Relaxed structures from a DFT study of interstitial As in BaTiO3 (P4mm)

They can include metastable forms and reference structures, such as a clean host or a free molecule. Learned potentials proposed many of the starting structures, and made any amorphous part.

A periodic cell (AsBa12O36Ti12, charge +5), relaxed in r2SCAN:
61
Lattice="-3.972 -7.944 -4.1134 3.972 -7.944 4.1134 -7.944 3.972 4.1134" pbc="T T T"
Ba -3.995 -7.901 -4.074
Ti -6.07 -5.99 -2.136
Ti -2.027 -9.888 -1.975
O -2.013 -7.976 -1.954
Ti -2.186 -5.987 -2.007
O -4.051 -5.937 -2.008
O -2.101 -3.991 -1.818
Ba -4.089 -7.958 -0.217
O -1.985 -10.091 -0.044
Ba -7.928 -7.912 0.035
O -2.008 -5.853 0.008
Ba -4.032 -3.952 0.028
O -2.006 -13.836 0.069
O -5.982 -9.917 0.135
O -5.985 -5.966 0.068
O -9.876 -5.894 0.065
Ba 0.003 -3.88 0.078
Ba -7.917 -3.838 0.072
O -2.007 -1.97 0.137
O -1.793 -7.962 1.47
Ti -1.799 -10.121 1.836
Ti -1.776 -5.768 1.82
Ti -6.053 -5.963 1.917
Ti -6.032 -9.821 1.973
O 0.031 -5.869 2.048
Ti -2.082 -1.945 1.957
O -5.855 -11.92 2.095
O -2.083 -11.888 2.136
O -0.012 -9.985 2.112
Ti 1.949 -9.768 2.082
O -3.941 -9.387 2.056
O -9.884 -7.981 2.054
O -6.146 -7.977 2.145
O -3.972 -6.548 2.057
O -7.924 -5.923 2.078
Ti 2.05 -5.876 2.132
O -5.804 -4.066 2.086
O -2.056 -3.981 2.138
O -3.976 -1.971 2.055
O 0.025 -2.028 2.075
O -2.033 0.025 2.064
O 1.933 -7.917 2.172
O -7.797 -2.057 2.161
O -5.965 0.009 2.207
Ti -5.945 -1.89 2.374
As -2.973 -7.938 2.674
O -2.183 -9.297 3.664
O -2.186 -6.579 3.653
Ba -7.818 -3.974 4.014
Ba -7.888 -7.968 4.111
Ba -0.064 -3.965 4.123
Ba 0.029 -7.911 4.164
Ba -3.928 -4.051 4.154
O -5.882 -2.009 4.196
O -5.98 -9.957 4.339
O -5.958 -5.922 4.36
Ba -4.341 -7.944 4.835
O -0.028 -5.957 6.153
O -3.987 -2.051 6.237
O -3.931 -5.869 6.318
Ti -1.981 -5.876 6.488

A periodic cell (AsBa12O36Ti12, charge +5), relaxed in HSE06:
61
Lattice="-3.972 -7.944 -4.1134 3.972 -7.944 4.1134 -7.944 3.972 4.1134" pbc="T T T"
Ti -6.116 -5.814 -2.195
O -2.026 -11.891 -2.027
O -3.964 -9.668 -1.973
O -5.691 -7.944 -1.971
As -3.966 -7.946 -1.987
O -2.243 -7.948 -1.95
O -7.912 -6.003 -2.022
O -2.035 -4.005 -2.021
O -3.968 -6.224 -1.949
Ba -7.972 -3.955 -0.07
Ba -3.987 -11.873 -0.013
Ba -3.985 -4.017 -0.024
O -5.917 -9.895 0.121
O -9.936 -5.947 0.149
O -5.938 -2.01 0.144
O -1.967 -13.913 0.157
O -1.994 -9.918 0.181
O -5.946 -5.964 0.173
O -1.987 -5.965 0.18
O -1.965 -1.981 0.153
Ba -3.962 -7.916 0.652
Ti -5.974 -9.936 1.913
Ti -9.773 -6.111 1.913
Ti -2.131 -2.138 1.922
Ti -5.957 -1.975 1.91
Ti -9.785 -1.837 1.926
Ti -1.941 -9.94 1.963
Ti -1.878 -5.96 1.975
Ti -5.939 -5.869 1.968
O -1.935 -11.949 2.117
O 0.01 -9.957 2.112
O -7.982 -5.912 2.109
O 0.014 -5.935 2.095
O -5.963 -3.955 2.119
O -1.923 -3.936 2.112
O -7.969 -2.012 2.089
O -3.942 -1.96 2.094
O -5.957 -0.01 2.074
O -3.949 -9.955 2.157
O -5.983 -7.967 2.156
O -1.937 -7.937 2.171
O -3.99 -5.92 2.172
Ba -7.934 -7.984 4.027
Ba 0.018 -7.951 4.042
Ba -3.988 -3.992 4.034
Ba -7.928 0.039 4.038
Ba -3.961 -7.922 4.093
Ba -7.965 -3.965 4.087
Ba -3.929 -0.013 4.075
O -6.019 -5.973 4.219
O -1.943 -5.959 4.206
O -5.983 -1.953 4.207
O -5.994 -9.968 4.285
Ti -2.017 -6.011 5.979
Ti -6.044 -5.949 5.981
Ti -5.988 -1.994 5.969
O -3.965 -5.994 6.129
O -5.992 -3.976 6.126
O -3.993 -1.985 6.146
O -1.975 -3.985 6.161
Ba -3.991 -3.997 7.657

A periodic cell (AsBa12O36Ti12, charge +4, net moment 1 μB), relaxed in HSE06:
61
Lattice="-3.972 -7.944 -4.1134 3.972 -7.944 4.1134 -7.944 3.972 4.1134" pbc="T T T"
As -3.962 -7.934 -2.202
Ti -6.087 -5.841 -2.156
O -7.912 -6.019 -2.014
O -2.045 -4.003 -2.021
O -3.96 -9.696 -1.851
O -5.727 -7.936 -1.849
O -2.199 -7.941 -1.838
O -3.963 -6.18 -1.821
Ba -7.984 -3.965 -0.055
Ba -3.966 -11.877 -0.007
Ba -7.909 -7.939 -0.03
Ba -0.035 -7.936 -0.034
Ba -3.972 -4.008 -0.012
O -5.932 -9.91 0.127
O -5.939 -2.007 0.147
O -1.947 -13.935 0.195
O -1.968 -9.953 0.212
O -9.96 -5.929 0.172
O -5.98 -5.941 0.2
O -1.958 -5.929 0.203
O -1.939 -1.956 0.179
Ba -3.941 -7.899 0.55
Ti -5.946 -9.901 1.897
Ti -9.807 -6.082 1.938
Ti -5.96 -1.964 1.92
Ti -9.811 -1.862 1.946
Ti -1.95 -9.946 1.983
Ti -1.873 -5.96 1.988
Ti -5.945 -5.865 1.982
Ti -2.097 -2.105 1.954
O -1.94 -11.952 2.149
O 0.02 -9.97 2.126
O -5.979 -7.988 2.147
O -7.994 -5.919 2.125
O 0.021 -5.927 2.108
O -5.965 -3.952 2.135
O -1.919 -3.926 2.132
O 1.927 -3.947 2.089
O -7.973 -2.008 2.087
O -3.938 -1.958 2.103
O -5.942 -0.015 2.07
O -3.957 -9.953 2.154
O -1.927 -7.941 2.163
O -3.999 -5.917 2.169
Ba -7.96 -8.006 4.031
Ba 0.05 -7.959 4.044
Ba -3.977 -3.983 4
Ba -7.945 0.06 4.032
Ba -3.966 -7.938 4.08
O -6.037 -5.998 4.195
O -1.923 -5.979 4.175
O -6.003 -1.933 4.175
O -6.021 -9.989 4.299
Ti -1.99 -6.015 5.944
Ti -5.998 -1.97 5.934
Ti -6.062 -5.977 5.953
O -3.957 -6.039 6.064
O -6.035 -3.979 6.061
O -1.93 -4.019 6.115
O -4.018 -1.946 6.096
Ba -3.995 -4.005 7.461

A periodic cell (AsBa12O36Ti12, charge +3), relaxed in HSE06:
61
Lattice="-3.972 -7.944 -4.1134 3.972 -7.944 4.1134 -7.944 3.972 4.1134" pbc="T T T"
As -3.971 -7.93 -2.367
Ti -6.058 -5.872 -2.126
O -2.046 -11.883 -2.019
O -7.914 -6.023 -2.004
O -2.047 -4.003 -2.011
O -3.954 -9.719 -1.786
O -5.761 -7.933 -1.782
O -2.168 -7.932 -1.788
O -3.964 -6.15 -1.764
Ba -3.956 -11.881 -0.008
Ba -7.917 -7.933 -0.031
Ba -0.047 -7.937 -0.035
Ba -8.004 -3.97 -0.047
Ba -3.971 -4.009 0.005
O -5.937 -9.913 0.135
O -5.942 -2.009 0.149
O -1.936 -13.943 0.221
O -1.948 -9.977 0.231
O -9.972 -5.915 0.192
O -6 -5.921 0.215
O -1.938 -5.907 0.217
O -1.924 -1.943 0.201
Ba -3.933 -7.901 0.454
Ti -5.929 -9.89 1.89
Ti -5.964 -1.978 1.928
Ti -1.951 -9.953 1.994
Ti -9.842 -6.048 1.959
Ti -1.895 -5.956 1.996
Ti -5.966 -5.893 1.985
Ti -2.067 -2.071 1.982
Ti -9.842 -1.895 1.963
O 0.023 -9.983 2.144
O -5.966 -7.968 2.141
O -7.994 -5.925 2.134
O 0.03 -5.916 2.116
O -5.965 -3.947 2.15
O -7.976 -1.999 2.086
O -3.936 -1.962 2.117
O -5.931 -0.01 2.071
O -1.952 -11.957 2.17
O -3.96 -9.942 2.152
O -1.923 -7.944 2.154
O -3.976 -5.922 2.166
O -1.923 -3.919 2.152
Ba -7.968 -8.027 4.041
Ba 0.074 -7.963 4.049
Ba -3.98 -3.983 3.988
Ba -7.949 0.081 4.038
Ba -3.963 -7.951 4.075
O -6.05 -6.018 4.18
O -1.905 -5.997 4.166
O -6.022 -1.914 4.157
O -6.028 -9.991 4.31
Ti -6.067 -6.005 5.937
Ti -1.959 -6.035 5.933
Ti -6.021 -1.949 5.917
O -3.959 -6.085 6.024
O -6.078 -3.976 6.025
O -1.882 -4.02 6.081
O -4.02 -1.893 6.066
Ba -3.989 -4.004 7.317

A periodic cell (AsBa12O36Ti12, charge +2, net moment 1 μB), relaxed in HSE06:
61
Lattice="-3.972 -7.944 -4.1134 3.972 -7.944 4.1134 -7.944 3.972 4.1134" pbc="T T T"
Ti -6.079 -5.837 -2.186
O -1.936 -8.147 -1.955
O -3.826 -6.064 -1.924
O -1.927 -4.155 -1.935
Ti -1.652 -6.336 -1.654
Ba -0.512 -11.298 -0.481
Ba -7.943 -3.958 -0.07
Ba -4.045 -7.965 0.008
O -5.874 -5.96 0.025
Ba -3.999 -3.949 0.026
O -1.931 -13.814 0.115
O -5.974 -9.9 0.137
Ba 0.077 -7.972 0.115
O -5.944 -2.013 0.129
O -1.997 -2.01 0.069
O -1.892 -6.085 0.214
O -2.211 -9.791 0.282
As 0.932 -12.915 1.051
Ti -10.137 -5.933 1.691
O -7.876 -5.881 1.79
Ti -6.001 -5.884 1.84
Ti -6.062 -9.812 1.934
Ti -5.909 -1.916 1.943
Ti -2.045 -1.908 1.88
O -0.023 -1.982 1.993
O -1.978 -0.047 2.042
O -3.934 -13.879 2.06
O -1.956 -11.938 2.115
O 0.052 -9.967 2.099
Ti -2.137 -9.833 2.073
O -5.972 -7.953 2.116
O 2.004 -7.979 2.086
O -3.909 -6 2.096
O 0.096 -5.984 2.137
Ti -2.066 -5.917 2.092
O -5.863 -4.051 2.088
O -1.964 -4.022 2.095
O -3.931 -2.013 2.085
O -5.935 -0.052 2.081
O -7.935 -9.871 2.155
O -4.013 -9.919 2.221
O -1.967 -7.972 2.247
O -7.773 -2.11 2.214
Ba 3.868 -7.898 4.006
Ba -3.978 0.028 3.984
O -6.042 2.034 4.043
Ba -3.99 -7.901 4.095
Ba -0.017 -7.887 4.087
Ba -4 -3.945 4.059
Ba -0.091 -3.922 4.081
Ba -7.971 -0.015 4.078
O -1.992 -5.941 4.182
O -5.907 -2.023 4.238
O -6.005 -6.01 4.258
O -5.89 -10.041 4.379
Ti -2.111 -5.851 6.046
Ti -6.012 -1.931 6.033
O -6.072 0.036 5.991
Ti -6.052 -5.873 6.064
O -3.96 -6.001 6.173
O -2.023 -4.004 6.179

A periodic cell (AsBa12O36Ti12, charge +1), relaxed in HSE06:
61
Lattice="-3.972 -7.944 -4.1134 3.972 -7.944 4.1134 -7.944 3.972 4.1134" pbc="T T T"
Ti -6.105 -5.897 -2.204
O -3.667 -5.941 -2.2
O -3.966 -9.868 -2.073
O -5.934 -7.874 -2.002
O -7.918 -5.948 -2.043
O -1.907 -8.05 -1.909
O -1.939 -3.787 -1.672
Ti -1.684 -6.311 -1.524
Ba -0.462 -11.583 -0.241
Ba -7.911 -3.964 -0.051
O -5.976 -9.895 0.027
Ba -4.055 -7.952 0.017
O -9.972 -5.871 -0.004
Ba -3.992 -3.953 -0.024
Ba -0.002 -3.927 0.016
O -2.007 -13.838 0.101
Ba 0.092 -8.067 0.135
O -5.898 -5.947 0.098
O -2.103 -9.8 0.214
O -5.996 -1.995 0.158
O -2.035 -1.909 0.188
O -2.023 -5.97 0.251
Ti -10.03 -5.951 1.789
Ti -6.092 -9.822 1.892
Ti -5.987 -5.888 1.919
Ti 1.878 -9.998 1.989
Ti -2.119 -9.85 2.019
O -7.949 -5.947 1.979
O 1.892 -3.881 1.966
Ti -5.917 -1.906 1.972
Ti -2.032 -1.941 1.983
O -1.979 -11.926 2.112
O -3.973 -9.901 2.111
O -0.002 -9.899 2.139
O -5.976 -7.99 2.072
O 1.963 -7.876 2.101
Ti -2.011 -5.914 2.143
O -0.018 -5.93 2.12
O -5.94 -4.041 2.121
O -1.994 -3.955 2.133
O -3.983 -1.976 2.118
O -5.97 -0.056 2.098
O -1.988 -7.94 2.193
O -3.975 -5.978 2.152
O -7.858 -2.088 2.27
O -6.046 -10.497 3.713
Ba 3.804 -7.954 4.044
Ba -4 0.042 4.039
Ba -3.901 -7.85 4.076
Ba -0.021 -7.923 4.085
O -1.993 -6.006 4.145
Ba -4.029 -3.959 4.065
Ba -0.065 -3.906 4.061
O -5.986 -1.999 4.224
O -6.016 -6.024 4.27
As -6.394 -9.185 4.871
O -1.987 -4.065 5.938
Ti -6.009 -2.022 6.02
Ti -2.1 -5.834 6.051
O -4.036 -1.918 6.127
O -3.938 -5.925 6.173

A periodic cell (AsBa12O36Ti12, net moment 1 μB), relaxed in HSE06:
61
Lattice="-3.972 -7.944 -4.1134 3.972 -7.944 4.1134 -7.944 3.972 4.1134" pbc="T T T"
Ti -5.918 -6.033 -2.21
O -5.946 -7.896 -2.008
O -7.907 -5.968 -2.032
O -3.948 -5.938 -1.95
O -1.973 -8.068 -1.828
Ti -1.968 -5.778 -1.806
O -1.978 -3.816 -1.438
Ba -0.176 -11.862 -0.129
Ba -3.954 -7.933 -0.075
Ba -7.694 -4.17 -0.031
Ba -4.041 -3.942 0.047
Ba -0.241 -0.207 -0.049
O -1.941 -13.936 0.096
O -1.983 -9.969 0.111
O -1.996 -5.987 0.148
O -9.904 -5.869 0.092
O -5.915 -6.006 0.156
O -6.008 -2.012 0.159
O -2.077 -1.898 0.188
Ti -5.975 -9.831 1.683
Ti -2.045 -9.981 1.907
Ti -9.936 -5.848 1.942
Ti 1.893 -9.993 1.985
O -3.962 -9.928 1.95
O -5.967 -8.03 1.995
Ti -5.925 -5.964 1.971
Ti -1.923 -6.004 1.996
Ti -2.038 -2.079 1.983
Ti -5.992 -1.92 1.984
O -1.978 -11.904 2.088
O -0.008 -9.945 2.097
O -1.97 -7.952 2.091
O 1.968 -7.971 2.094
O -7.934 -6.022 2.082
O -3.99 -5.999 2.135
O -0.042 -5.984 2.089
O -5.984 -4.068 2.129
O 1.969 -4.075 2.053
O -2.006 -3.989 2.079
O -4.01 -2.017 2.123
O 0 -2.017 2.058
O -5.948 -0.064 2.099
O -7.98 -1.981 2.2
As -5.949 -10.347 4.048
Ba -3.798 -7.866 4.044
Ba 0.028 -4.011 4.034
O -1.985 -1.997 3.997
Ba -4.014 0.045 4.013
Ba -0.017 -7.955 4.083
Ba -7.923 -4.019 4.099
Ba -4.026 -4.029 4.065
O -1.947 -5.968 4.186
O -5.996 -2.029 4.187
Ba -7.855 0.051 4.153
O -5.972 -6.059 4.287
O -5.957 -8.788 4.775
Ti -1.996 -5.838 6.048
Ti -5.91 -1.998 5.997
O -3.979 -2.019 6.024
O -1.965 -4.016 6.053
O -3.908 -5.976 6.2

A periodic cell (AsBa12O36Ti12, charge -1), relaxed in HSE06:
61
Lattice="-3.972 -7.944 -4.1134 3.972 -7.944 4.1134 -7.944 3.972 4.1134" pbc="T T T"
Ti -5.904 -6.027 -2.195
O -5.948 -7.894 -1.985
O -7.919 -5.97 -2.034
O -1.968 -8.064 -1.857
O -3.979 -5.914 -1.911
Ti -1.973 -5.743 -1.827
O -1.981 -3.804 -1.354
Ba -0.157 -11.907 -0.15
Ba -3.961 -7.945 -0.079
Ba -7.732 -4.149 -0.037
Ba -0.191 -0.179 -0.048
O -1.939 -13.945 0.105
O -1.932 -9.981 0.052
O -2.005 -6.008 0.147
O -9.899 -5.896 0.096
Ba -4.058 -3.931 0.055
O -5.913 -6.021 0.157
O -6.017 -2.014 0.174
O -2.088 -1.875 0.211
Ti -5.967 -9.867 1.735
O -3.895 -9.929 1.835
Ti -2.048 -9.985 1.861
Ti 1.891 -9.997 1.982
O -5.962 -8.05 2.009
Ti -5.931 -5.968 1.967
Ti -1.922 -6.009 1.974
Ti -9.931 -5.849 1.957
Ti -2.047 -2.075 2.002
Ti -6.014 -1.912 2.008
O -1.981 -11.903 2.075
O 0.014 -9.959 2.094
O -1.953 -7.968 2.078
O 1.963 -7.981 2.097
O -7.924 -6.035 2.077
O -3.994 -6.013 2.13
O -0.064 -5.994 2.092
O -5.983 -4.079 2.129
O 1.954 -4.094 2.051
O -2.013 -3.997 2.072
O -4.014 -2.016 2.141
O 0.007 -2.015 2.07
O -5.942 -0.052 2.103
O -7.968 -1.964 2.225
As -5.95 -10.241 4.049
Ba -3.807 -7.905 4.023
Ba 0.024 -4.02 4.023
O -1.979 -2.019 4.007
Ba -3.999 0.034 4.029
Ba -0.019 -7.961 4.084
Ba -7.923 -4.024 4.088
Ba -4.022 -4.04 4.058
O -1.954 -5.964 4.201
O -6.032 -2.039 4.156
Ba -7.854 0.057 4.166
O -5.966 -6.036 4.284
O -5.958 -8.667 4.845
O -4.036 -2.022 5.932
Ti -5.891 -2.01 5.973
Ti -1.995 -5.854 6.054
O -1.966 -4.004 6.089
O -3.904 -5.982 6.207

A periodic cell (AsBa12O36Ti12, charge +2, net moment 1 μB), relaxed in HSE06:
61
Lattice="-3.972 -7.944 -4.1134 3.972 -7.944 4.1134 -7.944 3.972 4.1134" pbc="T T T"
As -3.976 -7.956 -2.164
Ti -6.045 -5.881 -2.175
O -1.989 -11.905 -2.024
O -7.922 -5.972 -2.011
O -1.998 -3.983 -2.017
O -3.952 -9.934 -1.937
O -5.962 -7.944 -1.918
O -1.978 -7.941 -1.911
O -3.959 -5.959 -1.887
Ba -3.962 -11.865 -0.024
Ba -0.047 -7.936 -0.027
Ba -7.987 -3.967 -0.042
Ba -3.979 -4.023 -0.01
O -5.923 -9.903 0.14
O -9.921 -5.955 0.137
O -1.971 -13.903 0.165
O -1.965 -9.955 0.225
O -5.982 -5.94 0.219
O -1.955 -5.926 0.222
O -5.941 -2.012 0.152
O -1.974 -1.99 0.152
Ba -3.936 -7.893 0.557
Ti -5.951 -9.91 1.909
Ti -9.847 -6.044 1.913
Ti -2.074 -2.071 1.941
Ti -5.974 -1.979 1.935
Ti -9.862 -1.912 1.928
Ti -1.952 -9.967 1.997
O 1.897 -7.944 1.975
Ti -5.992 -5.89 1.998
Ti -1.903 -5.93 2.008
O 0.02 -9.986 2.136
O -7.972 -5.964 2.133
O 0.029 -5.906 2.114
O -1.967 -3.945 2.149
O -7.953 -1.96 2.093
O -3.956 -2.009 2.113
O -5.914 -0.005 2.073
O -1.984 -11.939 2.156
O -3.957 -9.943 2.167
O -5.972 -7.97 2.161
O -1.915 -7.94 2.18
O -3.978 -5.914 2.191
O -5.99 -3.956 2.151
Ba -3.986 -3.981 4.019
Ba -7.947 0.06 4.044
Ba -7.96 -8.007 4.051
Ba 0.053 -7.961 4.058
Ba -3.962 -7.939 4.107
Ba -3.933 -0.001 4.071
O -6.031 -5.995 4.209
O -1.911 -5.974 4.193
O -6.001 -1.933 4.185
O -5.99 -9.958 4.271
Ti -6.051 -6.006 5.978
Ti -1.953 -6.016 5.969
Ti -6.008 -1.951 5.955
O -3.946 -6.041 6.077
O -1.918 -3.993 6.122
O -3.993 -1.938 6.104
Ba -3.989 -4.002 7.494

A periodic cell (AsBa12O36Ti12, charge +5), relaxed in DD-RSH-CAM:
61
Lattice="-3.972 -7.944 -4.1134 3.972 -7.944 4.1134 -7.944 3.972 4.1134" pbc="T T T"
Ti -6.117 -5.812 -2.194
O -2.025 -11.892 -2.034
O -3.964 -9.655 -1.974
O -5.676 -7.943 -1.972
As -3.965 -7.946 -1.985
O -2.255 -7.948 -1.953
O -7.909 -6 -2.025
O -2.034 -4.005 -2.027
O -3.965 -6.236 -1.948
Ba -7.973 -3.948 -0.074
Ba -3.989 -11.873 -0.011
Ba -0.026 -7.937 -0.028
Ba -3.984 -4.015 -0.026
O -5.92 -9.9 0.123
O -5.937 -2.01 0.149
O -1.968 -13.91 0.17
O -1.991 -9.923 0.191
O -9.932 -5.951 0.161
O -5.951 -5.959 0.183
O -1.985 -5.961 0.197
O -1.967 -1.983 0.17
Ba -3.961 -7.907 0.645
Ti -5.976 -9.933 1.906
Ti -9.773 -6.112 1.914
Ti -2.134 -2.14 1.929
Ti -5.957 -1.97 1.907
Ti -9.782 -1.836 1.926
Ti -1.944 -9.942 1.962
Ti -1.866 -5.958 1.982
Ti -5.942 -5.857 1.969
O -1.936 -11.949 2.115
O -3.946 -9.951 2.147
O 0.014 -9.958 2.105
O -5.98 -7.985 2.149
O -7.987 -5.916 2.11
O 0.016 -5.934 2.089
O -5.968 -3.954 2.118
O -1.925 -3.936 2.114
O -7.97 -2.008 2.09
O -3.943 -1.966 2.096
O -5.952 -0.008 2.069
O -1.941 -7.935 2.166
O -4.007 -5.922 2.173
Ba -7.933 -7.99 4.018
Ba 0.015 -7.954 4.038
Ba -3.99 -3.997 4.041
Ba -7.929 0.043 4.025
Ba -3.957 -7.921 4.098
Ba -3.924 -0.013 4.071
O -6.024 -5.975 4.219
O -1.941 -5.96 4.202
O -5.985 -1.953 4.211
O -5.99 -9.966 4.297
Ti -6.05 -5.951 5.974
Ti -2.016 -6.011 5.968
Ti -5.982 -1.993 5.964
O -3.956 -5.988 6.129
O -5.99 -3.98 6.126
O -3.996 -1.992 6.146
O -1.978 -3.987 6.163
Ba -3.989 -3.999 7.658

A periodic cell (AsBa12O36Ti12, charge +4, net moment 1 μB), relaxed in DD-RSH-CAM:
61
Lattice="-3.972 -7.944 -4.1134 3.972 -7.944 4.1134 -7.944 3.972 4.1134" pbc="T T T"
As -3.964 -7.934 -2.198
Ti -6.091 -5.84 -2.146
O -7.914 -6.015 -2.016
O -2.04 -3.999 -2.024
O -3.958 -9.678 -1.856
O -5.71 -7.936 -1.851
O -2.218 -7.937 -1.847
O -3.96 -6.196 -1.825
Ba -7.994 -3.962 -0.061
Ba -3.958 -11.876 -0.007
Ba -7.907 -7.934 -0.031
Ba -0.048 -7.934 -0.036
Ba -3.969 -4.007 0.001
O -5.933 -9.914 0.124
O -1.948 -13.928 0.218
O -1.968 -9.957 0.222
O -9.956 -5.933 0.192
O -5.984 -5.935 0.206
O -1.957 -5.927 0.219
O -5.939 -2.009 0.151
O -1.942 -1.962 0.205
Ba -3.94 -7.894 0.552
Ti -5.944 -9.899 1.888
Ti -9.805 -6.083 1.944
Ti -5.959 -1.958 1.917
Ti -9.81 -1.858 1.949
Ti -1.948 -9.95 1.982
Ti -1.859 -5.956 1.995
Ti -5.947 -5.853 1.982
Ti -2.101 -2.109 1.968
O -3.96 -9.956 2.142
O 0.023 -9.97 2.122
O -5.982 -8.005 2.137
O -7.997 -5.921 2.127
O 0.028 -5.929 2.102
O -5.975 -3.951 2.132
O -1.917 -3.928 2.141
O 1.934 -3.949 2.084
O -7.976 -2 2.083
O -3.94 -1.959 2.108
O -5.939 -0.012 2.061
O -1.943 -11.953 2.154
O -1.926 -7.942 2.16
O -4.011 -5.921 2.17
Ba -7.957 -8.013 4.028
Ba 0.057 -7.96 4.041
Ba -3.984 -3.987 4.005
Ba -7.942 0.066 4.027
Ba -3.961 -7.941 4.07
O -6.043 -6.001 4.189
O -1.918 -5.981 4.17
O -6.006 -1.93 4.172
O -6.014 -9.984 4.315
Ti -6.068 -5.978 5.939
Ti -1.987 -6.014 5.933
Ti -5.993 -1.967 5.922
O -3.952 -6.045 6.054
O -6.04 -3.982 6.052
O -1.929 -4.023 6.106
O -4.022 -1.946 6.091
Ba -3.998 -4.01 7.461

A periodic cell (AsBa12O36Ti12, charge +3), relaxed in DD-RSH-CAM:
61
Lattice="-3.972 -7.944 -4.1134 3.972 -7.944 4.1134 -7.944 3.972 4.1134" pbc="T T T"
As -3.97 -7.929 -2.361
Ti -6.058 -5.871 -2.114
O -7.916 -6.022 -2.005
O -2.047 -3.999 -2.017
O -3.95 -9.708 -1.781
O -5.75 -7.929 -1.778
O -2.173 -7.929 -1.79
O -3.961 -6.155 -1.765
Ba -8.008 -3.97 -0.051
Ba -3.953 -11.88 -0.007
Ba -7.915 -7.928 -0.036
Ba -0.051 -7.936 -0.04
Ba -3.968 -4.009 0
O -5.94 -9.916 0.135
O -1.939 -13.939 0.247
O -1.946 -9.98 0.241
O -9.97 -5.918 0.21
O -6.004 -5.92 0.225
O -1.938 -5.903 0.232
O -5.942 -2.008 0.157
O -1.926 -1.946 0.23
Ba -3.93 -7.892 0.457
Ti -5.924 -9.886 1.88
Ti -5.963 -1.972 1.93
Ti -1.948 -9.955 1.995
Ti -9.844 -6.049 1.962
Ti -1.885 -5.954 2.004
Ti -5.968 -5.883 1.988
Ti -2.065 -2.071 2
Ti -9.842 -1.894 1.963
O 0.027 -9.985 2.132
O -3.963 -9.939 2.145
O -5.967 -7.983 2.132
O -7.998 -5.928 2.137
O 0.033 -5.919 2.108
O -5.966 -3.947 2.146
O 1.925 -3.945 2.088
O -7.978 -1.992 2.089
O -3.938 -1.969 2.12
O -5.931 -0.008 2.06
O -1.953 -11.954 2.175
O -1.923 -7.947 2.154
O -3.987 -5.921 2.168
O -1.926 -3.921 2.158
Ba -7.973 -8.038 4.031
Ba 0.085 -7.968 4.046
Ba -3.98 -3.986 3.992
Ba -7.954 0.093 4.034
Ba -3.964 -7.952 4.066
O -6.054 -6.024 4.174
O -1.899 -6 4.161
O -6.025 -1.91 4.152
O -6.024 -9.986 4.322
Ti -6.072 -6.008 5.922
Ti -1.954 -6.035 5.92
Ti -6.02 -1.946 5.902
O -3.951 -6.087 6.016
O -6.078 -3.98 6.018
O -1.886 -4.028 6.078
O -4.029 -1.898 6.061
Ba -3.989 -4.009 7.297

A periodic cell (AsBa12O36Ti12, charge +2, net moment 1 μB), relaxed in DD-RSH-CAM:
61
Lattice="-3.972 -7.944 -4.1134 3.972 -7.944 4.1134 -7.944 3.972 4.1134" pbc="T T T"
Ti -6.088 -5.834 -2.175
O -1.925 -8.18 -1.943
O -3.814 -6.052 -1.93
O -1.947 -4.163 -1.94
Ti -1.644 -6.352 -1.656
Ba -0.516 -11.268 -0.475
Ba -7.949 -3.955 -0.073
Ba -4.042 -7.973 -0.005
O -5.864 -5.965 0.015
Ba -3.998 -3.948 0.026
O -1.93 -13.807 0.134
O -5.971 -9.902 0.135
Ba 0.09 -7.973 0.121
O -5.951 -2.011 0.131
O -1.999 -2.01 0.063
O -1.884 -6.097 0.227
O -2.214 -9.793 0.329
As 0.931 -12.911 1.057
Ti -10.142 -5.942 1.663
O -7.855 -5.901 1.771
Ti -5.999 -5.896 1.819
Ti -6.06 -9.814 1.913
Ti -5.913 -1.918 1.94
Ti -2.045 -1.924 1.863
Ti 1.891 -9.831 1.964
O -0.019 -1.987 1.974
O -1.98 -0.057 2.036
O -3.936 -13.876 2.059
O -1.967 -11.933 2.128
O 0.057 -9.949 2.113
Ti -2.146 -9.832 2.099
O -5.965 -7.952 2.101
O 2.006 -7.97 2.09
O -3.899 -5.993 2.089
O 0.109 -5.976 2.136
Ti -2.067 -5.935 2.079
O -5.861 -4.065 2.073
O -1.964 -4.01 2.09
O -3.933 -2.013 2.073
O -5.935 -0.061 2.079
O -7.929 -9.867 2.151
O -4.023 -9.911 2.234
O -7.76 -2.115 2.226
O -1.972 -7.956 2.266
Ba 3.862 -7.898 4.003
Ba -4.003 -3.95 4.044
Ba -3.972 0.023 3.977
O -6.047 2.035 4.026
Ba -4.002 -7.892 4.098
Ba -0.021 -7.88 4.094
Ba -0.095 -3.929 4.078
Ba -7.98 -0.023 4.065
O -1.997 -5.931 4.193
O -5.902 -2.023 4.248
O -6.01 -6.005 4.283
O -5.901 -10.038 4.424
Ti -2.118 -5.847 6.042
Ti -6.002 -1.926 6.031
O -6.066 0.042 5.988
O -3.962 -5.994 6.171
O -2.032 -3.997 6.174
